Relaxed structures: Sr2CuO3

Films of Sr2CuO3 with (100) faces were cut to different thicknesses. Each has the bulk's composition, and bare surfaces. The in-plane lattice was held at the bulk's, and all atoms relaxed.

The (100) surface of Sr2CuO3 (Immm), 3.6 Å film, relaxed in PBE (Quantum ESPRESSO):
12
Lattice="12.6648 0 0 0 3.9773 0 0 0 14.7759" pbc="T T F"
Sr 2.315 0 6.185
Sr 10.35 0 6.185
O 0 0 6.597
Cu 0 1.989 7.096
O 1.919 1.989 7.323
O 10.745 1.989 7.323
O 4.413 0 7.453
O 8.252 0 7.453
Cu 6.332 0 7.68
O 6.332 1.989 8.179
Sr 4.018 1.989 8.591
Sr 8.647 1.989 8.591

The (100) surface of Sr2CuO3 (Immm), 5.3 Å film, relaxed in PBE (Quantum ESPRESSO):
18
Lattice="12.6648 0 0 0 3.9773 0 0 0 16.5519" pbc="T T F"
Cu 6.332 0 6.404
Sr 2.159 0 6.614
O 4.388 0 6.624
O 8.277 0 6.624
Sr 10.505 0 6.614
O 6.332 1.989 6.599
O 0 0 8.276
Cu 0 1.989 8.276
O 2.017 1.989 8.276
Sr 4.624 1.989 8.276
Sr 8.04 1.989 8.276
O 10.648 1.989 8.276
Sr 2.159 0 9.938
O 4.388 0 9.928
O 8.277 0 9.928
Sr 10.505 0 9.938
O 6.332 1.989 9.953
Cu 6.332 0 10.147

The (100) surface of Sr2CuO3 (Immm), 7.1 Å film, relaxed in PBE (Quantum ESPRESSO):
24
Lattice="12.6648 0 0 0 3.9773 0 0 0 18.3278" pbc="T T F"
Sr 2.18 0 6.451
Sr 10.485 0 6.451
Cu 6.332 0 6.797
O 6.332 1.989 6.939
O 4.398 0 7.003
O 8.267 0 7.003
O 0 0 7.773
Cu 0 1.989 7.807
O 1.957 1.989 7.815
O 10.708 1.989 7.815
Sr 4.516 1.989 8.403
Sr 8.149 1.989 8.403
Sr 1.817 0 9.925
Sr 10.848 0 9.925
O 4.375 0 10.512
Cu 6.332 0 10.52
O 8.29 0 10.512
O 6.332 1.989 10.555
O 1.935 1.989 11.325
O 10.73 1.989 11.325
O 0 0 11.389
Cu 0 1.989 11.531
Sr 4.152 1.989 11.877
Sr 8.513 1.989 11.877
